Relaxed structures: LiFeAs

One point defect at a time was put into LiFeAs: Li-on-Fe antisite; Li interstitial; H interstitial. The perfect cell has 24 atoms. Its lattice was held, and the atoms relaxed.

A neutral Li interstitial in LiFeAs (P4/nmm), 24-atom cell, spin-polarized, relaxed in PBE (VASP) (doubtful):
{"group": "I-4m2", "cell": {"a": 7.56, "c": 12.242}, "sites": [["As", "8i", 0, 0.2465, 0.1188], ["As", "8i", 0, 0.2568, 0.6082], ["Fe", "2a", 0, 0, 0], ["Fe", "2b", 0, 0, 0.5], ["Fe", "4f", 0, 0.5, 0.0108], ["Fe", "8g", 0.2456, 0.2456, 0], ["Li", "2c", 0, 0.5, 0.25], ["Li", "8i", 0, 0.2145, 0.3401], ["Li", "8i", 0, 0.2568, 0.8325]]}

A neutral H interstitial in LiFeAs (P4/nmm), 24-atom cell, spin-polarized, relaxed in PBE (VASP) (doubtful):
25
Lattice="0 7.5598 0 -7.5598 0 0 3.7799 -3.7799 6.121" pbc="T T T"
Li -3.786 1.896 0.778
Li -0.001 1.892 0.944
Li -3.781 5.671 0.944
Li 0.002 5.668 1.075
As -5.687 -0.014 1.578
As -1.874 -0.016 1.577
As -5.684 3.794 1.579
As -1.876 3.797 1.578
H -3.748 1.858 2.588
Fe -0.001 0.041 2.961
Fe -3.781 0.093 3.027
Fe -5.582 1.891 3.033
Fe -1.983 1.891 3.027
Fe -3.781 3.692 3.033
Fe -0.001 3.74 2.961
Fe -5.63 5.671 2.961
Fe -1.931 5.671 2.961
As -0.001 -1.889 4.274
As -3.78 -1.887 4.394
As -0.003 1.89 4.394
As -3.782 1.892 4.683
Li -1.867 -0.023 5.03
Li 1.864 -0.026 5.031
Li -1.864 3.805 5.031
Li 1.861 3.809 5.032
